Crystal record: Na2Ni2F7 (Imma)

The starting structure is that of Na2Fe2F7 (Imm2), with Fe replaced by Ni.

Method
VASP relaxed the atoms and the lattice in PBE+U, with PBE PAW potentials (F, Na_pv, Ni_pv), a 520 eV cutoff, Gaussian smearing of 0.05 eV, U = 6.2 eV on Ni d and 4×4×4 k-points along the computed cell's own vectors. r2SCAN was run once at that geometry, with no U, from the same starting spins. The spins are collinear and spin–orbit coupling is left out, so no moment has an orbital part. An atom's moment is the part within a sphere round it, so the atoms' moments needn't add up to the cell's. In a test, such moments on V to Ni lay typically 0.2 to 0.4 μB from measured ordered moments. In a test, a search of spin orders like the one below ended with antiparallel spins for three in four known antiferromagnets, and with parallel ones for seven in eight ferromagnets.

Computing times, on virtual CPUs of a shared Intel Xeon server
Method | k-points | Work | Runs | Total CPU time
PBE+U (VASP) | 4×4×4 | 1 cell of 22 atoms, relaxed | 16 | 24 h
r2SCAN (VASP) | 4×4×4 | 1 cell of 22 atoms, fixed geometry | 1 | 13 h
A total includes any relaxation, mostly from another method's geometry, and further runs for band edges, spin states, other properties or references, whose cells and meshes can differ.

The PBE+U formation energy is against the pure elements, each relaxed by the same method but with no U on Ni. It includes the fitted corrections of Wang et al. (2021) that the Materials Project uses: −0.462 eV for each F and −2.541 eV for each Ni. In a test on known compounds, such values lay typically 0.05 eV per atom from measured enthalpies, and over 0.18 in one case of ten. It doesn't show whether the crystal is stable against other compounds.

Structure
The crystal is orthorhombic (Imma). Its 22-atom cell in fractional coordinates:
a, b, c = 7.314, 7.314, 7.314 Å; α, β, γ = 120.71°, 90.68°, 118.52°
F 0.5237 0.8638 0.6599
F 0.2039 0.8638 0.3401
F 0.2091 0.376 0.4379
F 0.9381 0.7712 0.5621
F 0.9381 0.376 0.167
F 0.2091 0.7712 0.833
F 0.5664 0.5043 0.667
F 0.8374 0.8995 0.333
F 0.8374 0.5043 0.9379
F 0.5664 0.8995 0.0621
F 0.9964 0.9964 0
F 0.2518 0.4117 0.8401
F 0.5716 0.4117 0.1599
F 0.7791 0.2791 0.5
Na 0.8878 0.1378 0.75
Na 0.3878 0.1378 0.25
Na 0.3878 0.1378 0.75
Na 0.3878 0.6378 0.25
Ni 0.3878 0.6378 0.75
Ni 0.8878 0.6378 0.25
Ni 0.8878 0.6378 0.75
Ni 0.8878 0.1378 0.25

Spin moments in μB, in the same order of atoms:
PBE+U: 0.11 0.11 0.07 0.07 0.07 0.07 0.07 0.07 0.07 0.07 −0.04 0.11 0.11 −0.04 0.00 0.00 0.00 0.00 2.32 2.32 −1.81 −1.81
r2SCAN: 0.03 0.03 0.02 0.02 0.02 0.02 0.02 0.02 0.02 0.02 0.10 0.03 0.03 0.10 0.00 0.00 0.00 0.00 −1.13 −1.13 1.89 1.89

Results
Property | Method and value
Net spin moment of the 22-atom cell | PBE+U gives 2.00 μB, r2SCAN gives 2.00 μB
Formation energy | PBE+U gives −2.470 eV/atom
Volume | PBE+U gives 12.64 Å³ per atom

In PBE+U the state given has antiparallel spins that don't cancel, and a gap at the computed k-points. Its spins started with sizes of 3 μB on Ni. The crystal was first relaxed from a start with parallel spins, and two other patterns of signs were then tried at that geometry. The lower lay 38 meV per atom of Ni below the first state, so it was relaxed in its turn and is the one given. The first had parallel spins, with a net moment of 10.00 μB for this cell. An order that wasn't tried may lie lower. The same was done from low starting moments on Ni, which ended 11 meV per atom higher, with up to 1.6 μB on Ni. The relaxation kept the symmetry of the atoms and their starting spins. Any distortions of under 0.02 Å were then averaged out. The crystal started in the space group Imm2 and ended in Imma. That change may belong to this one state at 0 K, and need not be seen in a sample. r2SCAN reached another spin state than PBE+U did.